Crystal record: CuMoO4 (C2/c)

CuMoO4 was modelled from HgMoO4 (C2/c) by replacing Hg by Cu.

How was it computed?
Structure relaxed by r2SCAN in the program VASP. Also run on that structure: the hybrid HSE06 (VASP). Relaxed separately: PBEsol (VASP).

Computing times, on virtual CPUs of a shared Intel Xeon server
Method | k-points | One run
r2SCAN (VASP) | 6×6×7 | 5.2 min on 16 CPUs
PBEsol (VASP) | 6×6×7 | 3.8 min on 6 CPUs
TPSS (VASP) | 6×6×7 | 6.8 min on 16 CPUs
TASK (VASP) | 6×6×7 | 4.6 min on 16 CPUs
HSE06 (VASP) | 3×3×3 | 20 min on 16 CPUs
One run is the wall time to compute the 12-atom cell from scratch, at fixed geometry with those k-points, plus any analysis of its bands, orbitals and charges, which differs between methods. Semilocal runs correct the energies, forces and stresses of HSE06 (VASP) for a coarse k-mesh, and a single run's time leaves them out.

The HSE06 k-mesh is coarse, which can put its gap about 0.05 eV off. Bulk CuMoO4 was computed with parallel spins. At its relaxed geometry under PBEsol, one antiparallel start ends within 15 meV per magnetic atom, so the true order is left open. That test may not hold for r2SCAN, which finds much larger moments.

What does the calculation predict?
Method | Band gap (eV) | Formation energy (eV/atom) | Spin moment per atom (μB) | Volume per atom (Å³)
r2SCAN | 0.58 | −1.679 | 0.17 | 11.60
HSE06 | 2.62 | n/a | 0.17 | n/a
PBEsol | 0.00 | −1.530 | 0.14 | 11.60

In r2SCAN the valence edge is mainly O p and Cu d; the conduction edge is mainly Cu d.

What has been measured?
A sample of this composition has been made, with a cell that fits P-1 (Tali et al., 1991).

What is known of its stability?
At 0 K, the machine-learned potential PET-OMat-S finds no imaginary vibration in a supercell of 24 atoms.

Where are the atoms?
The crystal is monoclinic (C2/c). Its primitive cell in POSCAR format:
CuMoO4
1.0
5.4261 -3.0942 -0.1836
5.4261 3.0942 -0.1836
-2.0367 0 4.2153
O Mo Cu
8 2 2
Direct
0.012 0.2038 0.0506
0.988 0.7962 0.9494
0.7962 0.988 0.4494
0.2038 0.012 0.5506
0.7721 0.4716 0.5615
0.2279 0.5284 0.4385
0.5284 0.2279 0.9385
0.4716 0.7721 0.0615
0.8147 0.1853 0.25
0.1853 0.8147 0.75
0 0.5 0
0.5 0 0.5